Computed properties of Al3SbPAs (P3m1)

This crystal was modelled from In3P2As (P3m1; itself made from InP by substitution) by replacing 50% of the P by Sb in an ordered pattern, then replacing In by Al.

How was it computed?
Structure relaxed by PBE in the program VASP. Also run on that structure: SCAN (GPAW). Relaxed separately: the machine-learned potential PET-OMAD-S+D3(BJ).

Computing times, on virtual CPUs of a shared server
Method | k-points | One run
PBE (VASP) | 7×7×3 | not given
SCAN (GPAW) | 7×7×3 | 1.8 min on 2 CPUs
PET-OMAD-S+D3(BJ) | n/a | under 1 s on 1 CPU
One run is the wall time to compute the 6-atom cell from scratch, at fixed geometry with those k-points, plus any analysis of its bands, orbitals and charges, which differs between methods.

The formation energy's elemental references include orthorhombic P. The hardness isn't simulated, but is estimated as 0.151 times the shear modulus, by Teter's empirical rule. In tests on known covalent crystals, that was typically within 20% of the measured hardness, and at times 50% off. It leaves out the hardening of real samples by alloying, dopants and other defects.

Where are the atoms?
The crystal is trigonal (P3m1). Its primitive cell in POSCAR format:
Al3SbPAs
1.0
4.1128 0 0
-2.0564 3.5618 0
0 0 10.1129
Sb P As Al
1 1 1 3
Direct
0.6667 0.3333 0.4163
0.3333 0.6667 0.0751
0 0 0.7603
0 0 0.0062
0.6667 0.3333 0.6812
0.3333 0.6667 0.311

What does the calculation predict?
Property | PBE | PET-OMAD-S+D3(BJ) | SCAN
Band gap (eV) | 0.58 | n/a | 0.82
Formation energy (eV/atom) | −0.366 | −0.252 | n/a
Volume per atom (Å³) | 24.69 | 23.22 | n/a
Bulk modulus (GPa) | 63 | 69 | n/a
Vickers hardness estimate (GPa) | 5.6 | 4.9 | n/a
Harmonic-mean hole mass (m_e) | 0.24 | n/a | n/a

In PBE the gap is direct; the valence edge is mainly Sb p; the conduction edge is mainly Al s and P s.

What is known of its stability?
At 0 K, PET-OMAD-S+D3(BJ) finds no imaginary vibration in a supercell of 24 atoms.